Relaxed structures: In2GaAlO6

One point defect at a time was put into In2GaAlO6: O vacancy (next to 3 In); In vacancy (6-fold site); Ga-on-In antisite (4-fold site). The perfect cell has 30 atoms. Its lattice was held, and the atoms relaxed.

In2GaAlO6 (P1), relaxed in PBEsol (VASP):
30
Lattice="-1.5674 -3.1268 6.2038 -4.4961 -1.5634 -5.9846 6.0634 -4.6902 -0.2192" pbc="T T T"
O 0.96 -4.691 -4.736
In -3.194 -3.127 -3.952
O -1.19 -3.127 -3.198
O 2.795 -6.254 -2.638
O -3.268 -4.69 -2.419
Al -1.345 -4.69 -1.892
Al -1.345 -1.563 -1.892
O 0.527 -7.817 -1.51
O 0.527 -4.69 -1.51
Ga 1.502 -6.253 -1.248
Ga 1.502 -3.127 -1.248
O 4.369 -4.69 -1.105
Ga -4.562 -4.69 -1.029
O -1.695 -6.253 -0.886
O -1.695 -3.127 -0.886
O 2.167 -6.253 0.548
O 2.167 -3.127 0.548
O -3.896 -4.69 0.767
In 4.174 -4.691 0.901
In -1.89 -6.254 1.12
In -1.89 -3.127 1.12
O -0.607 -4.691 1.467
O -0.607 -1.564 1.467
In 1.302 -7.817 2.032
In 1.302 -4.69 2.032
O 3.306 -4.69 2.786
O -2.757 -3.127 3.006
O 1.228 -6.254 3.566
Al 3.151 -6.253 4.092
O -1.04 -4.69 4.694

A neutral O vacancy (next to 3 In) in In2GaAlO6 (P1), 30-atom cell, relaxed in PBEsol (VASP):
29
Lattice="-1.5674 -3.1268 6.2038 -4.4961 -1.5634 -5.9846 6.0634 -4.6902 -0.2192" pbc="T T T"
O 0.963 -4.722 -4.666
In -3.122 -3.111 -4.051
O -1.155 -3.114 -3.217
O 2.823 -6.262 -2.654
O -3.301 -4.67 -2.45
Al -1.386 -4.713 -1.907
Al -1.364 -1.567 -1.877
O 0.499 -7.796 -1.521
O 0.483 -4.707 -1.515
Ga 1.509 -6.249 -1.291
Ga 1.473 -3.148 -1.26
O 4.366 -4.676 -1.097
Ga -4.588 -4.673 -1.045
O -1.724 -6.234 -0.798
O -1.686 -3.155 -0.834
O 2.061 -6.184 0.542
O 2.029 -3.202 0.554
O -3.974 -4.684 0.74
In 4.092 -4.689 0.919
In -1.523 -6.064 1.244
In -1.559 -3.311 1.213
O -0.605 -1.54 1.483
In 1.385 -7.827 1.942
In 1.13 -4.694 2.002
O 3.209 -4.691 2.803
O -2.71 -3.151 2.974
O 1.204 -6.268 3.552
Al 3.123 -6.22 4.11
O -1.043 -4.694 4.636

A neutral In vacancy (6-fold site) in In2GaAlO6 (P1), 30-atom cell, spin-polarized, relaxed in PBEsol (VASP):
29
Lattice="-1.5674 -3.1268 6.2038 -4.4961 -1.5634 -5.9846 6.0634 -4.6902 -0.2192" pbc="T T T"
O 1.012 -4.729 -4.794
In -3.263 -2.989 -3.99
O -1.198 -3.128 -3.195
O 2.896 -6.352 -2.483
O -3.266 -4.688 -2.48
Al -1.358 -4.679 -2.004
Al -1.307 -1.505 -1.936
O 0.573 -7.789 -1.483
O 0.511 -4.677 -1.55
Ga 1.53 -6.214 -1.214
Ga 1.48 -3.123 -1.156
Ga -4.531 -4.696 -1.07
O 4.484 -4.637 -1.067
O -1.64 -6.263 -0.918
O -1.703 -3.12 -0.882
O 2.308 -6.093 0.495
O -3.734 -4.851 0.649
O 2.112 -3.123 0.618
In 4.138 -4.734 0.916
In -1.938 -6.301 1.109
In -2.272 -3.159 1.131
O -0.704 -4.65 1.361
O -0.711 -1.689 1.458
In 1.22 -4.814 2.025
O 3.29 -4.691 2.789
O -2.71 -3.118 3.119
O 1.307 -6.102 3.793
Al 3.214 -6.281 4.027
O -1.044 -4.693 4.7

A neutral Ga-on-In antisite (4-fold site) in In2GaAlO6 (P1), 30-atom cell, relaxed in PBEsol (VASP):
30
Lattice="-1.5674 -3.1268 6.2038 -4.4961 -1.5634 -5.9846 6.0634 -4.6902 -0.2192" pbc="T T T"
O 0.953 -4.692 -4.707
In -3.223 -3.125 -3.923
O -1.216 -3.14 -3.102
O 2.819 -6.231 -2.643
O -3.285 -4.697 -2.396
Al -1.372 -4.693 -1.828
Al -1.367 -1.647 -1.818
O 0.545 -7.811 -1.544
O 0.501 -4.666 -1.492
Ga 1.49 -6.228 -1.276
Ga 1.537 -3.136 -1.268
O 4.442 -4.698 -1.175
Ga -4.604 -4.715 -1.017
O -1.688 -6.27 -0.859
O -1.768 -3.147 -0.681
O 2.093 -6.151 0.518
O 2.195 -3.126 0.546
O -3.988 -4.789 0.78
In 4.15 -4.695 0.855
In -1.913 -6.235 1.166
Ga -1.654 -3.111 1.192
O -0.634 -1.606 1.416
O -0.664 -4.62 1.515
In 1.371 -7.815 1.909
In 1.295 -4.691 2.022
O 3.31 -4.678 2.781
O -2.687 -3.046 2.793
O 1.246 -6.276 3.532
Al 3.174 -6.239 4.027
O -1.057 -4.731 4.678
